Relaxed structures: Na3PuO4

In Na3PuO4, one Pu atom in 4 was replaced by Ce or W. All runs used one cell of 32 atoms, in which the atoms and the lattice relaxed.

Na3PuO4 (Fmmm), spin-polarized, relaxed in PBEsol:
{"group": "Fmmm", "cell": {"a": 6.598, "b": 9.598, "c": 13.163}, "sites": [["Na", "8e", 0.25, 0.25, 0], ["Na", "8f", 0.25, 0.25, 0.25], ["Na", "8i", 0, 0, 0.3821], ["O", "8d", 0.25, 0, 0.25], ["O", "8g", 0.2222, 0, 0], ["O", "16m", 0, 0.204, 0.1273], ["Pu", "8i", 0, 0, 0.1307]]}

Ce substituting for Pu in Na3PuO4 (Fmmm), 1 in 4, spin-polarized, relaxed in PBEsol:
32
Lattice="-3.7473 -5.4518 0 3.951 -2.7157 -6.6233 3.951 -2.7157 6.6233" pbc="T T T"
O 1.018 -6.982 -6.618
O 3.136 -3.901 -6.618
Na 2.077 -5.442 -5.053
Pu 3.951 -2.716 -4.877
O 1.135 -6.812 -3.311
O 3.019 -4.071 -3.311
Pu 2.077 -5.442 -1.754
O 3.677 -6.541 -1.705
O 0.478 -4.342 -1.705
O 6.305 -4.334 -1.672
O 1.597 -1.098 -1.672
Na 3.951 -2.716 -1.573
O 1.246 -6.651 -0.111
O 2.909 -4.232 -0.111
Na 3.138 -8.133 0.02
Na 4.97 -5.467 0.02
Na -0.815 -5.416 0.02
Na 1.017 -2.75 0.02
Na 3.951 -2.716 1.559
O 3.793 -6.621 1.671
Ce 2.077 -5.442 1.75
O 0.362 -4.262 1.671
O 6.307 -4.335 1.699
O 1.595 -1.096 1.699
Na 3.129 -8.147 3.293
Na 4.98 -5.454 3.293
Na -0.825 -5.429 3.293
Na 1.026 -2.737 3.293
O 1.097 -6.868 3.395
O 3.058 -4.016 3.395
Pu 3.951 -2.716 4.922
Na 2.077 -5.442 5.079

W substituting for Pu in Na3PuO4 (Fmmm), 1 in 4, spin-polarized, relaxed in PBEsol:
32
Lattice="-3.7109 -5.3988 0 3.9424 -2.7099 -6.4963 3.9424 -2.7099 6.4963" pbc="T T T"
Na 2.087 -5.409 -4.967
Pu 3.942 -2.71 -4.792
O 1.158 -6.76 -3.212
O 3.016 -4.058 -3.212
Pu 2.087 -5.409 -1.664
O 6.27 -4.31 -1.674
O 1.614 -1.11 -1.674
O 3.71 -6.525 -1.634
O 0.464 -4.294 -1.634
Na 3.942 -2.71 -1.506
Na 3.149 -8.096 0.035
Na -0.802 -5.381 0.035
Na 4.976 -5.438 0.035
Na 1.025 -2.722 0.035
O 1.307 -6.544 0.206
O 2.867 -4.275 0.206
Na 3.942 -2.71 1.545
O 3.641 -6.478 1.628
O 0.533 -4.341 1.628
W 2.087 -5.409 1.701
O 6.259 -4.302 1.658
O 1.626 -1.118 1.658
O 1.277 -6.588 3.045
O 2.897 -4.231 3.045
Na 3.152 -8.075 3.212
Na -0.783 -5.37 3.212
Na 4.957 -5.448 3.212
Na 1.022 -2.744 3.212
Pu 3.942 -2.71 4.78
Na 2.087 -5.409 4.936
O 1.062 -6.9 6.465
O 3.112 -3.918 6.465
